Ti3ZnN (P63/mmc)

The starting structure is a calculated one from the Alexandria database (agm003109296).

r2SCAN: meta-GGA DFT (our DFT code), gave the structure
HSE06: hybrid DFT (our DFT code), relaxed for itself
PBEsol: plane-wave DFT (our DFT code), relaxed for itself

Computing times, on virtual CPUs of a shared AMD EPYC server
Method | k-points | One run
r2SCAN (our DFT code) | 7×7×7 | 36 s on 1 CPU
PBEsol (our DFT code) | 7×7×7 | 15 s on 1 CPU
rMS-RPBEl (VASP) | 7×7×7 | not given
r2SCAN+D3(BJ)-ATM (our DFT code) | 7×7×7 | 24 s on 1 CPU
HSE06 (our DFT code) | 7×7×7 | 33 s on 8 CPUs
PBEsol+DMFT (w2dynamics) | 8×8×8 | not given
One run is the wall time to compute the 10-atom cell from scratch, at fixed geometry with those k-points, plus any analysis of its bands, orbitals and charges, which differs between methods. DMFT's k-points and times are for primitive cells, which can have fewer atoms, and one run covers its bands and all the iterations of its loop.

The resistivity is only the part that phonons cause in a perfect, ordered crystal, by the Boltzmann equation with harmonic phonons and no thermal expansion. In tests, half of 74 compounds measured 1.1 to 2 times r2SCAN's value, or 1.2 to 2.1 times PBEsol's, in part from their defects. A quarter measured more, carbides often several times as much, and a few about a third less than was computed. The mean over directions is the inverse of the mean conductivity, and is near a polycrystal's value. HSE06 tends to make a metal's bands too wide and its moments too large, so a GGA is often nearer to measurement. The density of states is a broadened average over interpolated bands, and can be 20% or more from the value at the Fermi level itself.

{"space_group": "P63/mmc (No. 194)", "abc_angstrom": [5.682, 5.682, 4.878], "angles": [90, 90, 120], "sites": [["N", "2a", 0, 0, 0], ["Ti", "6h", 0.1676, 0.3352, 0.25], ["Zn", "2d", 0.6667, 0.3333, 0.25]]}

At 0 K, r2SCAN finds no imaginary vibration in a supercell of 120 atoms.

Property | r2SCAN | HSE06 | PBEsol
Formation energy (eV/atom) | −0.913 | −0.870 | −0.913
Volume per atom (Å³) | 13.64 | 13.57 | 13.35
Resistivity from phonons at 300 K (mean over directions), in μΩ cm | 23.8 | n/a | 21.9
Bulk modulus (GPa) | n/a | n/a | 147
Density of states at E_F (states/eV per atom) | 0.37 | 0.26 | 0.40

It has no band gap in r2SCAN, and the states at the Fermi level are mainly Ti d. It has none in HSE06 either. Dynamical mean-field theory (PBEsol+DMFT in w2dynamics; U = 4.6 eV and J = 0.57 eV on Ti d; a static U of 6 eV on N p) describes the paramagnet at 600 K. Such results depend on U and J, and some true Mott insulators stay metals. The paramagnet is a Fermi liquid. It has a mass enhancement of 1.2 and no large unscreened d moment.